Computed properties of GaB5N3Sb3 (P-6m2)

This crystal was modelled from AlB5N3P3 (P-6m2; itself made from BN by substitution) by replacing Al by Ga, then replacing P by Sb.

Quantum ESPRESSO relaxed the cell in rev-vdW-DF2, with SPMS 1.0 norm-conserving PBE pseudopotentials, cutoffs of 80 Ry for the orbitals and 320 Ry for the density, and Gaussian smearing of 0.1 eV. A copy was also relaxed with optB88-vdW (VASP).

Computing times, on virtual CPUs of a shared server
Method | k-points | One run
rev-vdW-DF2 (Quantum ESPRESSO) | 12×12×2 | 4.5 min on 8 CPUs
optB88-vdW (VASP) | 12×12×2 | not given
r2SCAN+rVV10 (VASP) | 12×12×2 | not given
One run is the wall time to compute the 12-atom cell from scratch, at fixed geometry with those k-points, plus any analysis of its bands, orbitals and charges, which differs between methods.

A machine-learned potential finds that this structure, once disturbed, distorts and gains at least 996 meV per atom. The density of states is a broadened average over interpolated bands, and can be 20% or more from the value at the Fermi level itself.

Formation energy (eV/atom): rev-vdW-DF2 gives 1.159
Volume per atom (Å³): rev-vdW-DF2 gives 15.57, optB88-vdW gives 15.99
Density of states within 0.4 eV of E_F (states/eV per atom): rev-vdW-DF2 gives 0.22, optB88-vdW gives 0.22

It has no band gap in rev-vdW-DF2.

In rev-vdW-DF2 it is unstable against its elements.

The crystal is hexagonal (P-6m2). Its primitive cell in extended XYZ format, in Å:
12
Lattice="3.3449 0 0 -1.6724 2.8968 0 0 0 19.281" pbc="T T T"
B 1.672 0.966 0
B 0 0 3.376
B 1.672 0.966 6.766
B 1.672 0.966 12.515
B 0 0 15.905
N 0 1.931 3.255
N 0 1.931 9.64
N 0 1.931 16.026
Ga 0 0 9.64
Sb 0 0 0
Sb 0 0 5.965
Sb 0 0 13.316